Computed properties of Ni2CuIn (Pmmm)

Ni2CuIn was modelled from Ni2CuIn (I4/mmm) by relaxing it anew from a structure of space group Pmmm.

How was it computed?
Structure relaxed by r2SCAN in our DFT code. Relaxed separately: PBEsol (our DFT code).

Computing times, on virtual CPUs of a shared AMD EPYC server
Method | k-points | One run
r2SCAN (our DFT code) | 12×11×6 | 47 s on 1 CPU
PBEsol (our DFT code) | 12×11×6 | 30 s on 1 CPU
MS-B86bl (VASP) | 12×11×6 | not given
SCAN (VASP) | 12×11×6 | not given
HSE06 (our DFT code) | 10×9×5 | 66 s on 2 CPUs
One run is the wall time to compute the 4-atom cell from scratch, at fixed geometry with those k-points, plus any analysis of its bands, orbitals and charges, which differs between methods.

The properties listed below are for a state with no moment on Ni. The plasma energy is the unscreened one, from the bands' slopes on the Fermi surface, which was sampled on a fine grid of its own, and not on the k-mesh. It is not the plasmon's energy, which is shifted by transitions between bands. Among metals that have been measured, Drude fits to optical data mostly come within 10% of such values for simple and noble metals. They are up to about 40% lower for transition metals and their compounds, and lower still for strongly correlated ones. The mean over directions is a root mean square. The product ρλ of resistivity and mean free path follows from the Fermi surface alone, which was sampled on a fine grid of its own, and not on the k-mesh. It assumes one mean free path λ for all electrons, and gives neither ρ nor λ by itself. The smaller it is, the less resistivity a thin film's or wire's surfaces add. As a guide to real films it is rough: among metals that have been measured, fits to resistivity against thickness match it for some, and are larger for most, at times tenfold. The mean over directions is a harmonic one.

Where are the atoms?
The crystal is orthorhombic (Pmmm). Its primitive cell in extended XYZ format, in Å:
4
Lattice="2.8917 0 0 0 3.261 0 0 0 5.495" pbc="T T T"
Ni 0 0 1.239
Ni 0 0 4.256
Cu 1.446 1.631 0
In 1.446 1.631 2.748

What does the calculation predict?
Property | r2SCAN | PBEsol
Formation energy (eV/atom) | −0.014 | −0.040
Volume per atom (Å³) | 12.95 | 12.81
Drude plasma energy (mean over directions), in eV | 5.21 | 5.21
Resistivity times mean free path, ρλ (mean over directions), in 10⁻¹⁶ Ω m² | 10.9 | 10.6

It has no band gap in r2SCAN, and the states at the Fermi level are mainly Ni d. It has none in HSE06 either.

What is known of its stability?
At 0 K, PBEsol in the program GPAW finds no imaginary vibration at the zone centre, though the machine-learned potential SevenNet-0 finds it unstable, with imaginary vibration in a supercell of 16 atoms (down to 38i cm⁻¹). In r2SCAN another structure, of space group I4/mmm, lies 50 meV/atom lower.